Relaxed structures: SnS2

Sheets with different numbers of (0001) layers were taken from layered SnS2, stacked as in the bulk. Each sheet stands free in vacuum, and its atoms and in-plane lattice relaxed.

A sheet of SnS2 (P63mc), 1 layer, relaxed in PBE+D3(BJ) (Quantum ESPRESSO):
3
Lattice="3.6677 0 0 -1.8339 3.1764 0 0 0 15.957" pbc="T T F"
S 0 0 6.493
Sn 0 2.118 7.979
S 1.834 1.059 9.465
